Relaxed structures: In3AlN2As2

In In3AlN2As2, one In atom in 12 (next to 1 N) was replaced by Ge or Sn. All runs used one cell of 32 atoms, in which the atoms and the lattice relaxed.

In3AlN2As2 (Cm), relaxed in r2SCAN+rVV10:
{"group": "Cm", "cell": {"a": 14.278, "b": 3.664, "c": 6.681, "beta": 116.89}, "sites": [["Al", "2a", 0.4747, 0.5, 0.6924], ["As", "2a", 0.1636, 0, 0.8276], ["As", "2a", 0.4514, 0.5, 0.304], ["In", "2a", 0.0256, 0.5, 0.1464], ["In", "2a", 0.2547, 0.5, 0.1085], ["In", "2a", 0.2548, 0, 0.5641], ["N", "2a", 0.1993, 0.5, 0.3605], ["N", "2a", 0.4359, 0, 0.7566]]}

In3AlN2As2 (Cm), relaxed in HSE06:
{"group": "Cm", "cell": {"a": 14.28, "b": 3.69, "c": 6.688, "beta": 117.11}, "sites": [["Al", "2a", 0.4751, 0.5, 0.6919], ["As", "2a", 0.1644, 0, 0.8289], ["As", "2a", 0.4515, 0.5, 0.3026], ["In", "2a", 0.025, 0.5, 0.1471], ["In", "2a", 0.2539, 0.5, 0.1084], ["In", "2a", 0.2545, 0, 0.5631], ["N", "2a", 0.1996, 0.5, 0.361], ["N", "2a", 0.436, 0, 0.7569]]}

In3AlN2As2 (Cm), relaxed in HISS:
{"group": "Cm", "cell": {"a": 14.134, "b": 3.7, "c": 6.609, "beta": 117.07}, "sites": [["Al", "2a", 0.4748, 0.5, 0.6888], ["As", "2a", 0.165, 0, 0.8335], ["As", "2a", 0.4519, 0.5, 0.2982], ["In", "2a", 0.0248, 0.5, 0.1473], ["In", "2a", 0.2537, 0.5, 0.1083], ["In", "2a", 0.2539, 0, 0.5646], ["N", "2a", 0.2003, 0.5, 0.3638], ["N", "2a", 0.4355, 0, 0.7554]]}

Ge substituting for In (next to 1 N) in In3AlN2As2 (Cm), 1 in 12, relaxed in r2SCAN:
32
Lattice="0 7.422 0 3.0995 3.711 -5.8726 -11.1131 3.711 -6.0548" pbc="T T T"
In -8.112 9.278 -11.05
In -8.169 12.989 -11.118
N -6.209 12.989 -9.915
N -6.286 9.278 -9.765
In -6.092 7.442 -8.583
In -6.092 11.113 -8.583
Al -3.434 5.567 -7.757
Al -3.376 9.277 -7.754
N -4.156 7.436 -7.391
N -4.156 11.119 -7.391
As -1.14 5.566 -6.989
As -8.22 7.492 -6.934
As -1.118 9.278 -6.909
As -8.22 11.063 -6.934
Ge -7.954 9.277 -5.383
In -0.735 3.734 -5.295
In -7.791 5.567 -5.345
In -0.735 7.399 -5.295
In -4.147 3.652 -5.083
In -4.147 7.481 -5.083
As -5.873 9.277 -4.251
As -5.57 5.567 -4.173
As 1.493 3.715 -4.087
As 1.493 7.418 -4.087
N -2.31 3.694 -3.815
N -2.31 7.439 -3.815
In -2.094 1.856 -2.614
In -2.159 5.567 -2.633
Al 0.606 3.721 -1.805
Al 0.606 7.412 -1.805
N -0.147 5.567 -1.469
N -0.106 1.856 -1.434

Ge substituting for In (next to 1 N) in In3AlN2As2 (Cm), 1 in 12, relaxed in PBEsol:
32
Lattice="0 7.3249 0 3.1127 3.6625 -5.8805 -11.1207 3.6625 -6.0417" pbc="T T T"
In -8.065 9.156 -11.058
In -8.143 12.819 -11.119
N -6.206 12.819 -9.926
N -6.26 9.156 -9.776
In -6.096 7.336 -8.585
In -6.096 10.977 -8.585
Al -3.48 5.494 -7.723
Al -3.413 9.156 -7.733
N -4.176 7.342 -7.369
N -4.176 10.971 -7.369
As -1.14 5.494 -7.028
As -8.224 7.381 -6.954
As -1.108 9.156 -6.96
As -8.224 10.932 -6.954
Ge -7.953 9.156 -5.388
In -0.709 3.681 -5.296
In -7.757 5.494 -5.329
In -0.709 7.306 -5.296
In -4.137 3.579 -5.074
In -4.137 7.409 -5.074
As -5.901 9.156 -4.199
As 1.501 3.674 -4.072
As -5.545 5.494 -4.132
As 1.501 7.313 -4.072
N -2.291 3.641 -3.832
N -2.291 7.346 -3.832
In -2.081 1.831 -2.616
In -2.141 5.494 -2.649
Al 0.587 3.671 -1.788
Al 0.587 7.316 -1.788
N -0.16 5.494 -1.466
N -0.12 1.831 -1.429

Ge substituting for In (next to 1 N) in In3AlN2As2 (Cm), 1 in 12, relaxed in r2SCAN+rVV10:
32
Lattice="0 7.3928 0 3.0843 3.6964 -5.8498 -11.0809 3.6964 -6.043" pbc="T T T"
In -8.145 12.937 -11.087
In -8.08 9.241 -11.022
N -6.197 12.937 -9.885
N -6.267 9.241 -9.736
In -6.084 7.41 -8.558
In -6.084 11.072 -8.558
Al -3.442 5.545 -7.729
Al -3.383 9.241 -7.73
N -4.156 7.407 -7.368
N -4.156 11.075 -7.368
As -1.149 5.545 -6.974
As -8.204 7.46 -6.921
As -1.128 9.241 -6.886
As -8.204 11.022 -6.921
Ge -7.928 9.241 -5.375
In -0.727 3.722 -5.278
In -7.755 5.545 -5.333
In -0.727 7.367 -5.278
In -4.129 3.632 -5.069
In -4.129 7.457 -5.069
As -5.543 5.545 -4.159
As -5.859 9.241 -4.238
As 1.489 3.702 -4.069
As 1.489 7.387 -4.069
N -2.3 3.68 -3.802
N -2.3 7.409 -3.802
In -2.088 1.848 -2.605
In -2.157 5.545 -2.623
Al 0.593 3.706 -1.798
Al 0.593 7.383 -1.798
N -0.153 5.545 -1.465
N -0.112 1.848 -1.429

Ge substituting for In (next to 1 N) in In3AlN2As2 (Cm), 1 in 12, relaxed in HSE06:
32
Lattice="0 7.4166 0 3.1029 3.7083 -5.8637 -11.0881 3.7083 -6.0259" pbc="T T T"
In -8.137 12.979 -11.082
In -8.085 9.271 -11.016
N -6.179 12.979 -9.88
N -6.259 9.271 -9.736
In -6.069 7.439 -8.56
In -6.069 11.103 -8.56
Al -3.423 5.562 -7.732
Al -3.367 9.271 -7.729
N -4.149 7.43 -7.363
N -4.149 11.111 -7.363
As -1.126 5.562 -6.968
As -8.195 7.49 -6.911
As -1.103 9.271 -6.896
As -8.195 11.052 -6.911
Ge -7.932 9.271 -5.356
In -0.728 3.728 -5.28
In -7.777 5.562 -5.326
In -0.728 7.397 -5.28
In -4.133 3.655 -5.066
In -4.133 7.47 -5.066
As -5.557 5.562 -4.157
As -5.845 9.271 -4.232
As 1.502 3.711 -4.08
As 1.502 7.414 -4.08
N -2.298 3.691 -3.805
N -2.298 7.434 -3.805
In -2.09 1.854 -2.609
In -2.151 5.562 -2.63
Al 0.601 3.718 -1.8
Al 0.601 7.407 -1.8
N -0.152 5.562 -1.461
N -0.113 1.854 -1.426

Ge substituting for In (next to 1 N) in In3AlN2As2 (Cm), 1 in 12, relaxed in HISS:
32
Lattice="0 7.3825 0 3.086 3.6912 -5.8242 -11.0148 3.6912 -5.9784" pbc="T T T"
In -8.079 12.919 -10.996
In -8.036 9.228 -10.929
N -6.128 12.919 -9.807
N -6.216 9.228 -9.664
In -6.027 7.405 -8.495
In -6.027 11.051 -8.495
Al -3.39 5.537 -7.679
Al -3.335 9.228 -7.677
N -4.122 7.396 -7.306
N -4.122 11.061 -7.306
As -1.109 5.537 -6.911
As -8.133 7.459 -6.856
As -8.133 10.997 -6.856
As -1.085 9.228 -6.846
In -7.736 5.537 -5.29
Ge -7.875 9.228 -5.314
In -0.724 3.709 -5.244
In -0.724 7.365 -5.244
In -4.108 3.643 -5.026
In -4.108 7.431 -5.026
As -5.798 9.228 -4.208
As 1.494 3.691 -4.059
As -5.529 5.537 -4.136
As 1.494 7.383 -4.059
N -2.283 3.675 -3.778
N -2.283 7.399 -3.778
In -2.081 1.846 -2.589
In -2.135 5.537 -2.611
Al 0.601 3.701 -1.791
Al 0.601 7.373 -1.791
N -0.117 1.846 -1.411
N -0.153 5.537 -1.446

Sn substituting for In (next to 1 N) in In3AlN2As2 (Cm), 1 in 12, relaxed in r2SCAN:
32
Lattice="0 7.4472 0 3.1136 3.7236 -5.905 -11.1778 3.7236 -6.0956" pbc="T T T"
In -8.177 9.309 -11.118
In -8.238 13.033 -11.147
N -6.31 13.033 -9.896
N -6.335 9.309 -9.829
In -6.129 7.461 -8.639
In -6.129 11.157 -8.639
Al -3.44 5.585 -7.787
Al -3.4 9.309 -7.804
N -4.179 7.455 -7.44
N -4.179 11.163 -7.44
As -8.285 7.415 -7.082
As -8.285 11.203 -7.082
As -1.151 5.585 -6.994
As -1.137 9.309 -6.954
Sn -7.918 9.309 -5.465
In -7.856 5.585 -5.379
In -0.748 3.735 -5.321
In -0.748 7.436 -5.321
In -4.14 3.711 -5.117
In -4.14 7.46 -5.117
As -5.634 5.585 -4.207
As -5.73 9.309 -4.21
As 1.474 3.736 -4.114
As 1.474 7.435 -4.114
N -2.316 3.717 -3.827
N -2.316 7.454 -3.827
In -2.133 1.862 -2.627
In -2.163 5.585 -2.634
Al 0.578 3.729 -1.822
Al 0.578 7.442 -1.822
N -0.153 5.585 -1.453
N -0.139 1.862 -1.443

Sn substituting for In (next to 1 N) in In3AlN2As2 (Cm), 1 in 12, relaxed in PBEsol:
32
Lattice="0 7.3507 0 3.1287 3.6754 -5.9128 -11.1802 3.6754 -6.0764" pbc="T T T"
In -8.13 9.188 -11.119
In -8.201 12.864 -11.14
N -6.291 12.864 -9.908
N -6.306 9.188 -9.839
In -6.124 7.36 -8.639
In -6.124 11.017 -8.639
Al -3.433 9.188 -7.775
Al -3.482 5.513 -7.75
N -4.195 7.362 -7.414
N -4.195 11.015 -7.414
As -8.285 7.303 -7.102
As -8.285 11.074 -7.102
As -1.147 5.513 -7.037
As -1.123 9.188 -6.998
Sn -7.901 9.188 -5.468
In -7.822 5.513 -5.362
In -0.718 3.686 -5.322
In -0.718 7.34 -5.322
In -4.128 3.647 -5.107
In -4.128 7.379 -5.107
As -5.615 5.513 -4.158
As -5.744 9.188 -4.15
As 1.485 3.695 -4.093
As 1.485 7.332 -4.093
N -2.295 3.666 -3.844
N -2.295 7.36 -3.844
In -2.119 1.838 -2.633
In -2.148 5.513 -2.647
Al 0.555 3.682 -1.801
Al 0.555 7.344 -1.801
N -0.155 1.838 -1.437
N -0.169 5.513 -1.446

Sn substituting for In (next to 1 N) in In3AlN2As2 (Cm), 1 in 12, relaxed in r2SCAN+rVV10:
32
Lattice="0 7.4178 0 3.0975 3.7089 -5.8823 -11.1456 3.7089 -6.0856" pbc="T T T"
In -8.147 9.272 -11.091
In -8.212 12.981 -11.118
N -6.295 12.981 -9.871
N -6.318 9.272 -9.802
In -6.12 7.43 -8.616
In -6.12 11.115 -8.616
Al -3.45 5.563 -7.762
Al -3.409 9.272 -7.779
N -4.179 7.426 -7.418
N -4.179 11.119 -7.418
As -8.27 7.383 -7.071
As -8.27 11.162 -7.071
As -1.162 5.563 -6.977
As -1.147 9.272 -6.933
Sn -7.887 9.272 -5.46
In -7.821 5.563 -5.369
In -0.741 3.722 -5.305
In -0.741 7.405 -5.305
In -4.122 3.693 -5.104
In -4.122 7.434 -5.104
As -5.609 5.563 -4.193
As -5.712 9.272 -4.197
As 1.471 3.723 -4.095
As 1.471 7.403 -4.095
N -2.307 3.702 -3.814
N -2.307 7.424 -3.814
In -2.129 1.854 -2.618
In -2.161 5.563 -2.625
Al 0.563 3.715 -1.814
Al 0.563 7.412 -1.814
N -0.147 1.854 -1.439
N -0.16 5.563 -1.448

Sn substituting for In (next to 1 N) in In3AlN2As2 (Cm), 1 in 12, relaxed in HSE06:
32
Lattice="0 7.4422 0 3.1174 3.7211 -5.8963 -11.1499 3.7211 -6.0647" pbc="T T T"
In -8.145 9.303 -11.081
In -8.206 13.024 -11.11
N -6.276 13.024 -9.865
N -6.305 9.303 -9.797
In -6.105 7.456 -8.614
In -6.105 11.149 -8.614
Al -3.428 5.582 -7.763
Al -3.388 9.303 -7.778
N -4.17 7.449 -7.413
N -4.17 11.156 -7.413
As -8.257 7.411 -7.053
As -8.257 11.194 -7.053
As -1.136 5.582 -6.976
As -1.12 9.303 -6.937
In -7.837 5.582 -5.353
Sn -7.896 9.303 -5.439
In -0.74 3.732 -5.307
In -0.74 7.431 -5.307
In -4.125 3.71 -5.1
In -4.125 7.453 -5.1
As -5.614 5.582 -4.188
As -5.706 9.303 -4.193
As 1.485 3.734 -4.107
As 1.485 7.43 -4.107
N -2.302 3.715 -3.816
N -2.302 7.449 -3.816
In -2.127 1.861 -2.623
In -2.156 5.582 -2.631
Al 0.573 3.727 -1.818
Al 0.573 7.437 -1.818
N -0.145 1.861 -1.436
N -0.158 5.582 -1.445

Sn substituting for In (next to 1 N) in In3AlN2As2 (Cm), 1 in 12, relaxed in HISS:
32
Lattice="0 7.4069 0 3.1012 3.7034 -5.858 -11.0776 3.7034 -6.0176" pbc="T T T"
In -8.097 9.259 -10.996
In -8.151 12.962 -11.027
N -6.228 12.962 -9.794
N -6.261 9.259 -9.726
In -6.064 7.421 -8.55
In -6.064 11.096 -8.55
Al -3.395 5.555 -7.711
Al -3.355 9.259 -7.727
N -4.143 7.414 -7.355
N -4.143 11.104 -7.355
As -8.195 7.381 -6.997
As -8.195 11.136 -6.997
As -1.117 5.555 -6.923
As -1.1 9.259 -6.888
Sn -7.846 9.259 -5.396
In -0.737 3.713 -5.272
In -7.794 5.555 -5.317
In -0.737 7.397 -5.272
In -4.101 3.694 -5.059
In -4.101 7.416 -5.059
As -5.583 5.555 -4.167
As -5.668 9.259 -4.171
As 1.477 3.713 -4.088
As 1.477 7.397 -4.088
N -2.287 3.697 -3.789
N -2.287 7.413 -3.789
In -2.115 1.852 -2.603
In -2.141 5.555 -2.611
Al 0.576 3.708 -1.809
Al 0.576 7.402 -1.809
N -0.146 1.852 -1.421
N -0.157 5.555 -1.431
